Relaxed structures: Cr6Al2GaB6

Biaxial strain was applied to Cr6Al2GaB6 in the (100) plane. Positive strain is tensile. Indices refer to the conventional cell of the ordered crystal (C2/m). The atoms and the rest of the lattice relaxed, so that the only stress is the imposed one.

Cr6Al2GaB6 (C2/m), relaxed in r2SCAN (VASP):
{"group": "C2/m", "cell": {"a": 6.531, "b": 10.979, "c": 4.125, "beta": 108.66}, "sites": [["Al", "4i", 0.1627, 0, 0.83], ["B", "4h", 0, 0.2925, 0.5], ["B", "8j", 0.1667, 0.2048, 0.8337], ["Cr", "4g", 0, 0.3518, 0], ["Cr", "8j", 0.1667, 0.1479, 0.3328], ["Ga", "2d", 0, 0.5, 0.5]]}

Cr6Al2GaB6 (C2/m), relaxed in PBEsol (GPAW):
{"group": "C2/m", "cell": {"a": 6.511, "b": 10.985, "c": 4.115, "beta": 108.54}, "sites": [["Al", "4i", 0.163, 0, 0.8305], ["B", "4h", 0, 0.2916, 0.5], ["B", "8j", 0.1669, 0.205, 0.834], ["Cr", "4g", 0, 0.3517, 0], ["Cr", "8j", 0.1668, 0.148, 0.333], ["Ga", "2d", 0, 0.5, 0.5]]}

Cr6Al2GaB6 (C2/m), +1% biaxial strain in the (100) plane, relaxed in r2SCAN (VASP):
{"group": "C2/m", "cell": {"a": 6.514, "b": 11.086, "c": 4.166, "beta": 108.91}, "sites": [["Al", "4i", 0.163, 0, 0.8301], ["B", "4h", 0, 0.2921, 0.5], ["B", "8j", 0.1667, 0.205, 0.8338], ["Cr", "4g", 0, 0.3511, 0], ["Cr", "8j", 0.1669, 0.1484, 0.3329], ["Ga", "2d", 0, 0.5, 0.5]]}

Cr6Al2GaB6 (C2/m), +1% biaxial strain in the (100) plane, relaxed in PBEsol (GPAW):
{"group": "C2/m", "cell": {"a": 6.493, "b": 11.097, "c": 4.156, "beta": 108.81}, "sites": [["Al", "4i", 0.1633, 0, 0.8307], ["B", "4h", 0, 0.2913, 0.5], ["B", "8j", 0.1668, 0.2052, 0.834], ["Cr", "4g", 0, 0.3509, 0], ["Cr", "8j", 0.167, 0.1485, 0.3331], ["Ga", "2d", 0, 0.5, 0.5]]}

Cr6Al2GaB6 (C2/m), +2% biaxial strain in the (100) plane, relaxed in r2SCAN (VASP):
{"group": "C2/m", "cell": {"a": 6.498, "b": 11.196, "c": 4.207, "beta": 109.17}, "sites": [["Al", "4i", 0.1633, 0, 0.8302], ["B", "4h", 0, 0.2915, 0.5], ["B", "8j", 0.1667, 0.2052, 0.8339], ["Cr", "4g", 0, 0.3504, 0], ["Cr", "8j", 0.1672, 0.1489, 0.333], ["Ga", "2d", 0, 0.5, 0.5]]}

Cr6Al2GaB6 (C2/m), +2% biaxial strain in the (100) plane, relaxed in PBEsol (GPAW):
{"group": "C2/m", "cell": {"a": 6.476, "b": 11.207, "c": 4.197, "beta": 109.07}, "sites": [["Al", "4i", 0.1636, 0.5, 0.3308], ["B", "4g", 0, 0.2091, 0], ["B", "8j", 0.1668, 0.2946, 0.3341], ["Cr", "4h", 0, 0.1498, 0.5], ["Cr", "8j", 0.1673, 0.3511, 0.8332], ["Ga", "2a", 0, 0, 0]]}

Cr6Al2GaB6 (C2/m), +3% biaxial strain in the (100) plane, relaxed in r2SCAN (VASP):
{"group": "C2/m", "cell": {"a": 6.482, "b": 11.306, "c": 4.248, "beta": 109.42}, "sites": [["Al", "4i", 0.1637, 0.5, 0.3304], ["B", "4g", 0, 0.2091, 0], ["B", "8j", 0.1666, 0.2946, 0.334], ["Cr", "4h", 0, 0.1503, 0.5], ["Cr", "8j", 0.1674, 0.3506, 0.8331], ["Ga", "2a", 0, 0, 0]]}

Cr6Al2GaB6 (C2/m), +3% biaxial strain in the (100) plane, relaxed in PBEsol (GPAW):
{"group": "C2/m", "cell": {"a": 6.458, "b": 11.317, "c": 4.238, "beta": 109.3}, "sites": [["Al", "4i", 0.1639, 0.5, 0.3309], ["B", "4g", 0, 0.2096, 0], ["B", "8j", 0.1668, 0.2943, 0.3342], ["Cr", "4h", 0, 0.1504, 0.5], ["Cr", "8j", 0.1674, 0.3505, 0.8332], ["Ga", "2a", 0, 0, 0]]}

Cr6Al2GaB6 (C2/m), +3% biaxial strain in the (100) plane, other dimensions held, relaxed in r2SCAN (VASP):
{"group": "C2/m", "cell": {"a": 6.551, "b": 11.306, "c": 4.248, "beta": 109.17}, "sites": [["Al", "4i", 0.1632, 0, 0.8301], ["B", "4h", 0, 0.2909, 0.5], ["B", "8j", 0.1667, 0.2056, 0.8339], ["Cr", "4g", 0, 0.3494, 0], ["Cr", "8j", 0.1672, 0.1497, 0.333], ["Ga", "2d", 0, 0.5, 0.5]]}

Cr6Al2GaB6 (C2/m), +3% biaxial strain in the (100) plane, other dimensions held, relaxed in PBEsol (GPAW):
{"group": "C2/m", "cell": {"a": 6.531, "b": 11.317, "c": 4.238, "beta": 109.07}, "sites": [["Al", "4i", 0.1635, 0.5, 0.3307], ["B", "4g", 0, 0.2097, 0], ["B", "8j", 0.1668, 0.2941, 0.3341], ["Cr", "4h", 0, 0.1507, 0.5], ["Cr", "8j", 0.1673, 0.3502, 0.8332], ["Ga", "2a", 0, 0, 0]]}
